Relaxed structures: HfTiCu

A uniaxial stress strained HfTiCu along [100]. Positive strain is tensile. The atoms and the rest of the lattice relaxed, so that the only stress is the imposed one.

HfTiCu (I4mm), relaxed in mBEEF (VASP):
{"group": "I4mm", "cell": {"a": 3.031, "c": 10.807}, "sites": [["Cu", "2a", 0, 0, 0.3278], ["Hf", "2a", 0, 0, 0.9987], ["Ti", "2a", 0, 0, 0.6812]]}

HfTiCu (I4mm), relaxed in r2SCAN+SOC (our DFT code):
{"group": "I4mm", "cell": {"a": 3.059, "c": 10.788}, "sites": [["Cu", "2a", 0, 0, 0.3259], ["Hf", "2a", 0, 0, 0.9989], ["Ti", "2a", 0, 0, 0.6828]]}

HfTiCu (I4mm), relaxed in HSE06 (our DFT code):
{"group": "I4mm", "cell": {"a": 3.067, "c": 10.924}, "sites": [["Cu", "2a", 0, 0, 0.3258], ["Hf", "2a", 0, 0, 0.0011], ["Ti", "2a", 0, 0, 0.6808]]}

HfTiCu (I4mm), -3% uniaxial strain along [100], relaxed in r2SCAN (our DFT code):
{"group": "Imm2", "cell": {"a": 2.965, "b": 3.069, "c": 10.978}, "sites": [["Cu", "2b", 0, 0.5, 0.3257], ["Hf", "2b", 0, 0.5, 0.9992], ["Ti", "2b", 0, 0.5, 0.6828]]}

HfTiCu (I4mm), -3% uniaxial strain along [100], relaxed in HSE06 (our DFT code):
{"group": "Imm2", "cell": {"a": 2.975, "b": 3.079, "c": 11.078}, "sites": [["Cu", "2b", 0, 0.5, 0.3259], ["Hf", "2b", 0, 0.5, 0.0011], ["Ti", "2b", 0, 0.5, 0.6807]]}

HfTiCu (I4mm), -1.5% uniaxial strain along [100], relaxed in r2SCAN (our DFT code):
{"group": "Imm2", "cell": {"a": 3.011, "b": 3.063, "c": 10.899}, "sites": [["Cu", "2a", 0, 0, 0.3256], ["Hf", "2a", 0, 0, 0.9992], ["Ti", "2a", 0, 0, 0.6829]]}

HfTiCu (I4mm), -1.5% uniaxial strain along [100], relaxed in PBEsol (our DFT code):
{"group": "Imm2", "cell": {"a": 2.993, "b": 3.044, "c": 10.771}, "sites": [["Cu", "2b", 0, 0.5, 0.3253], ["Hf", "2b", 0, 0.5, 0.9993], ["Ti", "2b", 0, 0.5, 0.6831]]}

HfTiCu (I4mm), -1.5% uniaxial strain along [100], relaxed in HSE06 (our DFT code):
{"group": "Imm2", "cell": {"a": 3.021, "b": 3.074, "c": 10.999}, "sites": [["Cu", "2b", 0, 0.5, 0.3259], ["Hf", "2b", 0, 0.5, 0.0011], ["Ti", "2b", 0, 0.5, 0.6808]]}

HfTiCu (I4mm), +1.5% uniaxial strain along [100], relaxed in r2SCAN (our DFT code):
{"group": "Imm2", "cell": {"a": 3.051, "b": 3.103, "c": 10.734}, "sites": [["Cu", "2a", 0, 0, 0.6745], ["Hf", "2a", 0, 0, 0.0008], ["Ti", "2a", 0, 0, 0.3169]]}

HfTiCu (I4mm), +1.5% uniaxial strain along [100], relaxed in PBEsol (our DFT code):
{"group": "Imm2", "cell": {"a": 3.033, "b": 3.084, "c": 10.596}, "sites": [["Cu", "2b", 0, 0.5, 0.6749], ["Hf", "2b", 0, 0.5, 0.0008], ["Ti", "2b", 0, 0.5, 0.3166]]}

HfTiCu (I4mm), +1.5% uniaxial strain along [100], relaxed in HSE06 (our DFT code):
{"group": "Imm2", "cell": {"a": 3.06, "b": 3.113, "c": 10.852}, "sites": [["Cu", "2a", 0, 0, 0.6742], ["Hf", "2a", 0, 0, 0.9989], ["Ti", "2a", 0, 0, 0.3191]]}

HfTiCu (I4mm), +3% uniaxial strain along [100], relaxed in r2SCAN (our DFT code):
{"group": "Imm2", "cell": {"a": 3.045, "b": 3.149, "c": 10.649}, "sites": [["Cu", "2b", 0, 0.5, 0.6746], ["Hf", "2b", 0, 0.5, 0.0009], ["Ti", "2b", 0, 0.5, 0.3168]]}

HfTiCu (I4mm), +3% uniaxial strain along [100], relaxed in PBEsol (our DFT code):
{"group": "Imm2", "cell": {"a": 3.029, "b": 3.13, "c": 10.511}, "sites": [["Cu", "2b", 0, 0.5, 0.675], ["Hf", "2b", 0, 0.5, 0.0008], ["Ti", "2b", 0, 0.5, 0.3165]]}

HfTiCu (I4mm), +3% uniaxial strain along [100], relaxed in mBEEF (VASP):
{"group": "Imm2", "cell": {"a": 3.02, "b": 3.122, "c": 10.63}, "sites": [["Cu", "2a", 0, 0, 0.6746], ["Hf", "2a", 0, 0, 0.0003], ["Ti", "2a", 0, 0, 0.3174]]}

HfTiCu (I4mm), +3% uniaxial strain along [100], relaxed in r2SCAN+SOC (our DFT code):
{"group": "Imm2", "cell": {"a": 3.049, "b": 3.15, "c": 10.617}, "sites": [["Cu", "2a", 0, 0, 0.6741], ["Hf", "2a", 0, 0, 0.0011], ["Ti", "2a", 0, 0, 0.317]]}

HfTiCu (I4mm), +3% uniaxial strain along [100], relaxed in HSE06 (our DFT code):
{"group": "Imm2", "cell": {"a": 3.055, "b": 3.159, "c": 10.775}, "sites": [["Cu", "2a", 0, 0, 0.6743], ["Hf", "2a", 0, 0, 0.9989], ["Ti", "2a", 0, 0, 0.3191]]}

HfTiCu (I4mm), +3% uniaxial strain along [100], relaxed in WC (SIESTA):
{"group": "Imm2", "cell": {"a": 3.034, "b": 3.135, "c": 10.456}, "sites": [["Cu", "2b", 0, 0.5, 0.674], ["Hf", "2b", 0, 0.5, 0.0013], ["Ti", "2b", 0, 0.5, 0.317]]}

HfTiCu (I4mm), +3% uniaxial strain along [100], other dimensions held, relaxed in r2SCAN (our DFT code):
{"group": "Imm2", "cell": {"a": 3.057, "b": 3.149, "c": 10.818}, "sites": [["Cu", "2a", 0, 0, 0.6745], ["Hf", "2a", 0, 0, 0.0007], ["Ti", "2a", 0, 0, 0.3172]]}

HfTiCu (I4mm), +3% uniaxial strain along [100], other dimensions held, relaxed in PBEsol (our DFT code):
{"group": "Imm2", "cell": {"a": 3.039, "b": 3.13, "c": 10.682}, "sites": [["Cu", "2a", 0, 0, 0.6749], ["Hf", "2a", 0, 0, 0.0006], ["Ti", "2a", 0, 0, 0.3168]]}

HfTiCu (I4mm), +3% uniaxial strain along [100], other dimensions held, relaxed in HSE06 (our DFT code):
{"group": "Imm2", "cell": {"a": 3.067, "b": 3.159, "c": 10.925}, "sites": [["Cu", "2b", 0, 0.5, 0.6742], ["Hf", "2b", 0, 0.5, 0.9986], ["Ti", "2b", 0, 0.5, 0.3195]]}
